Relaxed structures: SrSnO3

In SrSnO3, every Sr atom was replaced by Ba or Pb. Each began in the structure of SrSnO3, and the atoms and the lattice relaxed within its symmetry.

PbSnO3 (Imma), relaxed in PBEsol (VASP):
{"group": "Imma", "cell": {"a": 5.754, "b": 8.07, "c": 5.823}, "sites": [["O", "4e", 0, 0.25, 0.5734], ["O", "8g", 0.25, 0.0455, 0.25], ["Pb", "4e", 0, 0.25, 0.016], ["Sn", "4b", 0, 0, 0.5]]}

BaSnO3 (Imma), held on the lattice of SrSnO3, relaxed in PBEsol (VASP):
{"group": "Imma", "cell": {"a": 5.718, "b": 8.055, "c": 5.773}, "sites": [["Ba", "4e", 0, 0.25, 0.9998], ["O", "4e", 0, 0.25, 0.5074], ["O", "8g", 0.25, 0.0036, 0.25], ["Sn", "4b", 0, 0, 0.5]]}
